Crystal record: Sn6Ge5C (P3m1)

Sn6Ge5C was built from Sn6Ge5Si (P3m1; itself made from Ge by substitution) by replacing Si by C.

Method
Structure relaxed by r2SCAN in the program VASP. Relaxed separately: the machine-learned potential PET-MAD-S 1.6.

Computing times, on virtual CPUs of a shared Intel Xeon server
Method | k-points | One run
r2SCAN (VASP) | 8×8×2 | not given
r2SCAN (GPAW) | 8×8×2 | 11 min on 8 CPUs
MS0 (VASP) | 8×8×2 | not given
HSE06 (VASP) | 8×8×2 | not given
PET-MAD-S 1.6 | n/a | under 1 s on 1 CPU
One run is the wall time to compute the 12-atom cell from scratch, at fixed geometry with those k-points, plus any analysis of its bands, orbitals and charges, which differs between methods. HSE06 (VASP) takes its exact exchange from every second k-point along each axis.

The formation energy's elemental references include diamond-cubic C. The density of states is a broadened average over interpolated bands, and can be 20% or more from the value at the Fermi level itself.

Structure
data_Sn6Ge5C
_symmetry_space_group_name_H-M 'P3m1'
_symmetry_Int_Tables_number 156
_cell_length_a 4.168
_cell_length_b 4.168
_cell_length_c 21.168
_cell_angle_alpha 90
_cell_angle_beta 90
_cell_angle_gamma 120
loop_
_atom_site_label
_atom_site_fract_x
_atom_site_fract_y
_atom_site_fract_z
C1 0.3333 0.6667 0.1928
Ge1 0.6667 0.3333 0.3447
Ge2 0.3333 0.6667 0.6545
Ge3 0.6667 0.3333 0.6906
Ge4 0.3333 0.6667 0.8444
Ge5 0.6667 0.3333 0.8083
Sn1 0.6667 0.3333 0.0322
Sn2 0.6667 0.3333 0.1677
Sn3 0.3333 0.6667 0.2977
Sn4 0.3333 0.6667 0.5294
Sn5 0.6667 0.3333 0.468
Sn6 0.3333 0.6667 0.9695

Stability
At 0 K, PET-MAD-S 1.6 finds no imaginary vibration in a supercell of 48 atoms. In r2SCAN it is unstable against its elements.

Properties
Formation energy (eV/atom): r2SCAN gives 0.345, PET-MAD-S 1.6 gives 0.337
Volume per atom (Å³): r2SCAN gives 26.54, PET-MAD-S 1.6 gives 26.71
Bulk modulus (GPa): PET-MAD-S 1.6 gives 51
Density of states within 0.4 eV of E_F (states/eV per atom): r2SCAN gives 0.21

It has no band gap in r2SCAN. It has none in HSE06 either.